Relaxed structures: VTe5

Sheets with different numbers of (010) layers were taken from layered VTe5, stacked as in the bulk. Each sheet stands free in vacuum, and its atoms and in-plane lattice relaxed.

VTe5 (Cmcm), spin-polarized, relaxed in r2SCAN+D3(BJ):
{"group": "Cmcm", "cell": {"a": 3.905, "b": 14.327, "c": 13.481}, "sites": [["Te", "4c", 0, 0.168, 0.25], ["Te", "8f", 0, 0.2902, 0.5699], ["Te", "8f", 0, 0.4233, 0.1514], ["V", "4c", 0, 0.1893, 0.75]]}

A sheet of VTe5 (Cmcm), 1 layer, spin-polarized, relaxed in r2SCAN+D3(BJ):
12
Lattice="13.5582 0 0 0 3.9007 0 0 0 17.9369" pbc="T T F"
Te 2.062 1.95 6.487
Te 4.717 1.95 6.487
Te 10.169 0 7.78
V 3.39 0 8.106
Te 7.727 1.95 8.393
Te 12.61 1.95 8.393
Te 0.948 0 9.544
Te 5.831 0 9.544
V 10.169 1.95 9.831
Te 3.39 1.95 10.157
Te 8.841 0 11.45
Te 11.496 0 11.45

A sheet of VTe5 (Cmcm), 1 layer, spin-polarized, relaxed in rVV10:
12
Lattice="13.8268 0 0 0 3.938 0 0 0 17.9369" pbc="T T F"
Te 2.104 1.969 6.509
Te 4.81 1.969 6.509
Te 10.37 0 7.724
V 3.457 0 8.129
Te 7.889 1.969 8.36
Te 12.852 1.969 8.36
Te 0.975 0 9.577
Te 5.938 0 9.577
V 10.37 1.969 9.808
Te 3.457 1.969 10.213
Te 9.017 0 11.428
Te 11.723 0 11.428

A sheet of VTe5 (Cmcm), 2 layers, spin-polarized, relaxed in r2SCAN+D3(BJ):
24
Lattice="13.5211 0 0 0 3.9027 0 0 0 25.077" pbc="T T F"
Te 2.052 1.951 6.465
Te 4.708 1.951 6.465
Te 10.141 0 7.763
V 3.38 0 8.083
Te 7.707 1.951 8.378
Te 12.574 1.951 8.378
Te 0.943 0 9.529
Te 5.817 0 9.529
V 10.141 1.951 9.815
Te 3.38 1.951 10.127
Te 8.812 0 11.431
Te 11.47 0 11.431
Te 2.051 0 13.646
Te 4.709 0 13.646
Te 10.141 1.951 14.95
V 3.38 1.951 15.262
Te 7.704 0 15.548
Te 12.578 0 15.548
Te 0.947 1.951 16.699
Te 5.814 1.951 16.699
V 10.141 0 16.994
Te 3.38 0 17.314
Te 8.813 1.951 18.612
Te 11.469 1.951 18.612

A sheet of VTe5 (Cmcm), 2 layers, spin-polarized, relaxed in rVV10:
24
Lattice="13.7973 0 0 0 3.9472 0 0 0 25.077" pbc="T T F"
Te 2.096 1.974 6.496
Te 4.803 1.974 6.496
Te 10.348 0 7.723
V 3.449 0 8.116
Te 7.874 1.974 8.356
Te 12.822 1.974 8.356
Te 0.967 0 9.573
Te 5.932 0 9.573
V 10.348 1.974 9.806
Te 3.449 1.974 10.187
Te 8.991 0 11.424
Te 11.705 0 11.424
Te 2.092 0 13.653
Te 4.806 0 13.653
Te 10.348 1.974 14.89
V 3.449 1.974 15.271
Te 7.866 0 15.504
Te 12.83 0 15.504
Te 0.975 1.974 16.721
Te 5.923 1.974 16.721
V 10.348 0 16.961
Te 3.449 0 17.354
Te 8.995 1.974 18.581
Te 11.701 1.974 18.581
